Relaxed structures: Cs2PdTe2

In Cs2PdTe2, a fraction x of the Te atoms was replaced by Se. Every composition used one cell of 10 atoms with 4 of these sites, and the atoms and the lattice relaxed.

Cs2PdTe2 (Pbam), relaxed in PBEsol (our DFT code):
{"group": "Pbam", "cell": {"a": 6.836, "b": 13.136, "c": 4.072}, "sites": [["Cs", "4g", 0.1121, 0.3499, 0], ["Pd", "2a", 0, 0, 0], ["Te", "4h", 0.1467, 0.1034, 0.5]]}

Cs2PdTe2 (Pbam), relaxed in AM05 (VASP):
{"group": "Pbam", "cell": {"a": 6.946, "b": 13.358, "c": 4.088}, "sites": [["Cs", "4g", 0.1122, 0.3497, 0], ["Pd", "2a", 0, 0, 0], ["Te", "4h", 0.1443, 0.1011, 0.5]]}

Cs2PdTe2 (Pbam), relaxed in vdW-DF3-opt1 (Quantum ESPRESSO):
{"group": "Pbam", "cell": {"a": 6.835, "b": 13.08, "c": 4.102}, "sites": [["Cs", "4g", 0.1144, 0.3506, 0], ["Pd", "2a", 0, 0, 0], ["Te", "4h", 0.1511, 0.1048, 0.5]]}

Cs2PdTe2 (Pbam), relaxed in r2SCAN+D3(BJ) (our DFT code):
{"group": "Pbam", "cell": {"a": 6.923, "b": 13.252, "c": 4.081}, "sites": [["Cs", "4g", 0.1155, 0.3503, 0], ["Pd", "2a", 0, 0, 0], ["Te", "4h", 0.1502, 0.1029, 0.5]]}

Cs2PdTe2 (Pbam), relaxed in HISS (our DFT code):
{"group": "Pbam", "cell": {"a": 7.03, "b": 13.339, "c": 4.069}, "sites": [["Cs", "4g", 0.1127, 0.349, 0], ["Pd", "2a", 0, 0, 0], ["Te", "4h", 0.15, 0.1004, 0.5]]}

Cs4Pd2Te3Se (Pm), relaxed in PBEsol (our DFT code):
{"group": "Pm", "cell": {"a": 6.802, "b": 4.007, "c": 12.929, "beta": 90.48}, "sites": [["Cs", "1a", 0.111, 0, 0.3341], ["Cs", "1a", 0.3862, 0, 0.8523], ["Cs", "1a", 0.5924, 0, 0.1436], ["Cs", "1a", 0.884, 0, 0.6496], ["Pd", "1a", 0.0164, 0, 0.0129], ["Pd", "1a", 0.4935, 0, 0.4975], ["Se", "1b", 0.1622, 0.5, 0.1045], ["Te", "1b", 0.3485, 0.5, 0.6042], ["Te", "1b", 0.6444, 0.5, 0.3926], ["Te", "1b", 0.8613, 0.5, 0.9086]]}

Cs4Pd2Te3Se (Pm), relaxed in r2SCAN (our DFT code):
{"group": "Pm", "cell": {"a": 6.972, "b": 4.033, "c": 13.184, "beta": 90.48}, "sites": [["Cs", "1a", 0.1157, 0, 0.3345], ["Cs", "1a", 0.3817, 0, 0.8533], ["Cs", "1a", 0.5965, 0, 0.1441], ["Cs", "1a", 0.8799, 0, 0.6491], ["Pd", "1a", 0.0153, 0, 0.0122], ["Pd", "1a", 0.494, 0, 0.4975], ["Se", "1b", 0.1648, 0.5, 0.1027], ["Te", "1b", 0.3459, 0.5, 0.6023], ["Te", "1b", 0.6475, 0.5, 0.3945], ["Te", "1b", 0.8588, 0.5, 0.9098]]}

Cs4Pd2Te3Se (Pm), relaxed in r2SCAN+D3(BJ) (our DFT code):
{"group": "Pm", "cell": {"a": 6.892, "b": 4.015, "c": 13.031, "beta": 90.49}, "sites": [["Cs", "1a", 0.115, 0, 0.335], ["Cs", "1a", 0.3828, 0, 0.8532], ["Cs", "1a", 0.5963, 0, 0.1441], ["Cs", "1a", 0.8807, 0, 0.6495], ["Pd", "1a", 0.0146, 0, 0.0121], ["Pd", "1a", 0.4943, 0, 0.4974], ["Se", "1b", 0.1646, 0.5, 0.1038], ["Te", "1b", 0.3445, 0.5, 0.6033], ["Te", "1b", 0.6498, 0.5, 0.3935], ["Te", "1b", 0.8573, 0.5, 0.9081]]}

Cs2PdTeSe (Pmc21), relaxed in PBEsol (our DFT code):
{"group": "Pmc2_1", "cell": {"a": 3.943, "b": 6.722, "c": 12.785}, "sites": [["Cs", "2a", 0, 0.14, 0.8368], ["Cs", "2a", 0, 0.3456, 0.1422], ["Pd", "2a", 0, 0.2271, 0.5106], ["Se", "2b", 0.5, 0.0887, 0.6075], ["Te", "2b", 0.5, 0.3818, 0.4028]]}

Cs2PdTeSe (Pmc21), relaxed in r2SCAN (our DFT code):
{"group": "Pmc2_1", "cell": {"a": 3.969, "b": 6.864, "c": 13.066}, "sites": [["Cs", "2a", 0, 0.1361, 0.8375], ["Cs", "2a", 0, 0.3491, 0.1423], ["Pd", "2a", 0, 0.2286, 0.51], ["Se", "2b", 0.5, 0.0879, 0.6063], ["Te", "2b", 0.5, 0.3838, 0.4039]]}

Cs2PdTeSe (Pmc21), relaxed in AM05 (VASP):
{"group": "Pmc2_1", "cell": {"a": 3.963, "b": 6.859, "c": 12.922}, "sites": [["Cs", "2a", 0, 0.1394, 0.8361], ["Cs", "2a", 0, 0.345, 0.142], ["Pd", "2a", 0, 0.2264, 0.5108], ["Se", "2b", 0.5, 0.0872, 0.6049], ["Te", "2b", 0.5, 0.38, 0.4061]]}

Cs2PdTeSe (Pmc21), relaxed in vdW-DF3-opt1 (Quantum ESPRESSO):
{"group": "Pmc2_1", "cell": {"a": 3.965, "b": 6.706, "c": 12.762}, "sites": [["Cs", "2a", 0, 0.1379, 0.8379], ["Cs", "2a", 0, 0.348, 0.1418], ["Pd", "2a", 0, 0.2273, 0.5108], ["Se", "2b", 0.5, 0.0871, 0.6089], ["Te", "2b", 0.5, 0.3861, 0.4007]]}

Cs2PdTeSe (Pmc21), relaxed in r2SCAN+D3(BJ) (our DFT code):
{"group": "Pmc2_1", "cell": {"a": 3.952, "b": 6.798, "c": 12.902}, "sites": [["Cs", "2a", 0, 0.1367, 0.8382], ["Cs", "2a", 0, 0.349, 0.1427], ["Pd", "2a", 0, 0.2294, 0.5098], ["Se", "2b", 0.5, 0.0871, 0.6069], ["Te", "2b", 0.5, 0.3864, 0.4024]]}

Cs2PdTeSe (Pmc21), relaxed in HISS (our DFT code):
{"group": "Pmc2_1", "cell": {"a": 3.935, "b": 6.975, "c": 12.849}, "sites": [["Cs", "2a", 0, 0.1377, 0.8365], ["Cs", "2a", 0, 0.3446, 0.1436], ["Pd", "2a", 0, 0.2284, 0.5102], ["Se", "2b", 0.5, 0.0798, 0.6028], ["Te", "2b", 0.5, 0.3891, 0.4068]]}

Cs4Pd2TeSe3 (Pm), relaxed in PBEsol (our DFT code):
{"group": "Pm", "cell": {"a": 7.746, "b": 3.878, "c": 10.889, "beta": 90.6}, "sites": [["Cs", "1a", 0.0427, 0, 0.6838], ["Cs", "1a", 0.4347, 0, 0.1854], ["Cs", "1a", 0.5397, 0, 0.8097], ["Cs", "1a", 0.9468, 0, 0.3312], ["Pd", "1a", 0.0263, 0, 0.9971], ["Pd", "1a", 0.4928, 0, 0.5], ["Se", "1b", 0.2186, 0.5, 0.9492], ["Se", "1b", 0.2963, 0.5, 0.4617], ["Se", "1b", 0.6892, 0.5, 0.5399], ["Te", "1b", 0.8129, 0.5, 0.042]]}

Cs4Pd2TeSe3 (Pm), relaxed in r2SCAN (our DFT code):
{"group": "Pm", "cell": {"a": 7.969, "b": 3.904, "c": 11.029, "beta": 90.53}, "sites": [["Cs", "1a", 0.0394, 0, 0.6865], ["Cs", "1a", 0.4382, 0, 0.1876], ["Cs", "1a", 0.5358, 0, 0.8069], ["Cs", "1a", 0.9499, 0, 0.3285], ["Pd", "1a", 0.0258, 0, 0.9983], ["Pd", "1a", 0.4932, 0, 0.4996], ["Se", "1b", 0.2186, 0.5, 0.954], ["Se", "1b", 0.2966, 0.5, 0.4659], ["Se", "1b", 0.6894, 0.5, 0.5354], ["Te", "1b", 0.8133, 0.5, 0.0373]]}

Cs4Pd2TeSe3 (Pm), relaxed in r2SCAN+D3(BJ) (our DFT code):
{"group": "Pm", "cell": {"a": 7.897, "b": 3.886, "c": 10.887, "beta": 90.55}, "sites": [["Cs", "1a", 0.0347, 0, 0.6874], ["Cs", "1a", 0.4427, 0, 0.1892], ["Cs", "1a", 0.5317, 0, 0.8054], ["Cs", "1a", 0.9544, 0, 0.3262], ["Pd", "1a", 0.0253, 0, 0.999], ["Pd", "1a", 0.4939, 0, 0.4995], ["Se", "1b", 0.2205, 0.5, 0.9572], ["Se", "1b", 0.2947, 0.5, 0.4688], ["Se", "1b", 0.6927, 0.5, 0.5327], ["Te", "1b", 0.8094, 0.5, 0.0346]]}

Cs2PdSe2 (Pbam), relaxed in PBEsol (our DFT code):
{"group": "Pbam", "cell": {"a": 7.576, "b": 10.831, "c": 3.817}, "sites": [["Cs", "4g", 0.0559, 0.3219, 0], ["Pd", "2a", 0, 0, 0], ["Se", "4h", 0.1976, 0.049, 0.5]]}

Cs2PdSe2 (Pbam), relaxed in r2SCAN (our DFT code):
{"group": "Pbam", "cell": {"a": 7.772, "b": 11.0, "c": 3.842}, "sites": [["Cs", "4g", 0.0558, 0.3206, 0], ["Pd", "2a", 0, 0, 0], ["Se", "4h", 0.1973, 0.047, 0.5]]}

Cs2PdSe2 (Pbam), relaxed in vdW-DF3-opt1 (Quantum ESPRESSO):
{"group": "Pbam", "cell": {"a": 7.584, "b": 10.77, "c": 3.834}, "sites": [["Cs", "4g", 0.0542, 0.3203, 0], ["Pd", "2a", 0, 0, 0], ["Se", "4h", 0.2011, 0.0477, 0.5]]}

Cs2PdSe2 (Pbam), relaxed in r2SCAN+D3(BJ) (our DFT code):
{"group": "Pbam", "cell": {"a": 7.706, "b": 10.864, "c": 3.825}, "sites": [["Cs", "4g", 0.0528, 0.3194, 0], ["Pd", "2a", 0, 0, 0], ["Se", "4h", 0.1998, 0.0453, 0.5]]}

Cs2PdSe2 (Pbam), relaxed in HISS (our DFT code):
{"group": "Pbam", "cell": {"a": 7.67, "b": 11.155, "c": 3.802}, "sites": [["Cs", "4g", 0.0661, 0.3272, 0], ["Pd", "2a", 0, 0, 0], ["Se", "4h", 0.1933, 0.0572, 0.5]]}
